Relaxed structures: SiGe

One point defect at a time was put into SiGe: Si vacancy; Ge-on-Si antisite; Ge vacancy. The perfect cell has 36 atoms. Its lattice was held, and the atoms relaxed.

A neutral Si vacancy in SiGe (P63mc), 36-atom cell, relaxed in r2SCAN:
{"group": "R3m", "cell": {"a": 11.712, "c": 19.364}, "sites": [["Ge", "3a", 0, 0, 0.2772], ["Ge", "3a", 0, 0, 0.6112], ["Ge", "3a", 0, 0, 0.9567], ["Ge", "9b", 0.1073, 0.2145, 0.1085], ["Ge", "9b", 0.1105, 0.2209, 0.7789], ["Ge", "9b", 0.1106, 0.2212, 0.4447], ["Ge", "18c", 0.0003, 0.3336, 0.9441], ["Si", "3a", 0, 0, 0.4015], ["Si", "3a", 0, 0, 0.7359], ["Si", "9b", 0.1086, 0.2173, 0.9053], ["Si", "9b", 0.111, 0.2219, 0.2335], ["Si", "9b", 0.111, 0.222, 0.569], ["Si", "18c", 0.0025, 0.3353, 0.7357]]}

A neutral Si vacancy in SiGe (P63mc), 36-atom cell, relaxed in PBE:
{"group": "R3m", "cell": {"a": 11.829, "c": 19.534}, "sites": [["Ge", "3a", 0, 0, 0.2913], ["Ge", "3a", 0, 0, 0.6107], ["Ge", "3a", 0, 0, 0.9444], ["Ge", "9b", 0.1049, 0.2098, 0.441], ["Ge", "9b", 0.1105, 0.2209, 0.1121], ["Ge", "9b", 0.1106, 0.2212, 0.7781], ["Ge", "18c", 0, 0.333, 0.6107], ["Si", "3a", 0, 0, 0.0692], ["Si", "3a", 0, 0, 0.7351], ["Si", "9b", 0.1086, 0.2171, 0.2387], ["Si", "9b", 0.1108, 0.2217, 0.5666], ["Si", "9b", 0.111, 0.2221, 0.9025], ["Si", "18c", 0.0027, 0.336, 0.0693]]}

A neutral Ge-on-Si antisite in SiGe (P63mc), 36-atom cell, relaxed in r2SCAN:
{"group": "R3m", "cell": {"a": 11.712, "c": 19.364}, "sites": [["Ge", "3a", 0, 0, 0.069], ["Ge", "3a", 0, 0, 0.2778], ["Ge", "3a", 0, 0, 0.6113], ["Ge", "3a", 0, 0, 0.9425], ["Ge", "9b", 0.1078, 0.5539, 0.7787], ["Ge", "9b", 0.1108, 0.5554, 0.4444], ["Ge", "9b", 0.1111, 0.5555, 0.1113], ["Ge", "18c", 0.0002, 0.3335, 0.6114], ["Si", "3a", 0, 0, 0.4025], ["Si", "3a", 0, 0, 0.736], ["Si", "9b", 0.1105, 0.5553, 0.5689], ["Si", "9b", 0.1107, 0.5553, 0.903], ["Si", "9b", 0.1111, 0.5556, 0.2359], ["Si", "18c", 0.0001, 0.3337, 0.0693]]}

A neutral Ge-on-Si antisite in SiGe (P63mc), 36-atom cell, relaxed in PBE:
{"group": "R3m", "cell": {"a": 11.829, "c": 19.534}, "sites": [["Ge", "3a", 0, 0, 0.2754], ["Ge", "3a", 0, 0, 0.4024], ["Ge", "3a", 0, 0, 0.6111], ["Ge", "3a", 0, 0, 0.9446], ["Ge", "9b", 0.1073, 0.5537, 0.1121], ["Ge", "9b", 0.1107, 0.5554, 0.7777], ["Ge", "9b", 0.111, 0.5555, 0.4445], ["Ge", "18c", 0.0002, 0.3335, 0.9447], ["Si", "3a", 0, 0, 0.0694], ["Si", "3a", 0, 0, 0.7359], ["Si", "9b", 0.1104, 0.5552, 0.9022], ["Si", "9b", 0.1106, 0.5553, 0.2365], ["Si", "9b", 0.1111, 0.2222, 0.9027], ["Si", "18c", 0.0001, 0.3338, 0.4027]]}

A neutral Ge vacancy in SiGe (P63mc), 36-atom cell, relaxed in r2SCAN:
{"group": "R3m", "cell": {"a": 11.712, "c": 19.364}, "sites": [["Ge", "3a", 0, 0, 0.2776], ["Ge", "3a", 0, 0, 0.6119], ["Ge", "9b", 0.1088, 0.2175, 0.1081], ["Ge", "9b", 0.1104, 0.2209, 0.7812], ["Ge", "9b", 0.1108, 0.2216, 0.4449], ["Ge", "18c", 0.0002, 0.3306, 0.9448], ["Si", "3a", 0, 0, 0.0556], ["Si", "3a", 0, 0, 0.4022], ["Si", "3a", 0, 0, 0.7364], ["Si", "9b", 0.104, 0.2079, 0.907], ["Si", "9b", 0.1102, 0.2203, 0.2337], ["Si", "9b", 0.111, 0.2221, 0.5695], ["Si", "18c", 0.001, 0.3342, 0.4032]]}

A neutral Ge vacancy in SiGe (P63mc), 36-atom cell, relaxed in PBE:
{"group": "R3m", "cell": {"a": 11.829, "c": 19.534}, "sites": [["Ge", "3a", 0, 0, 0.6108], ["Ge", "3a", 0, 0, 0.9453], ["Ge", "9b", 0.1083, 0.2167, 0.4408], ["Ge", "9b", 0.1102, 0.2204, 0.1154], ["Ge", "9b", 0.1108, 0.2215, 0.7782], ["Ge", "18c", 0.0005, 0.3302, 0.2779], ["Si", "3a", 0, 0, 0.0698], ["Si", "3a", 0, 0, 0.3857], ["Si", "3a", 0, 0, 0.7356], ["Si", "9b", 0.1012, 0.2023, 0.2418], ["Si", "9b", 0.11, 0.2201, 0.5667], ["Si", "9b", 0.1111, 0.2222, 0.903], ["Si", "18c", 0.0013, 0.3346, 0.7366]]}
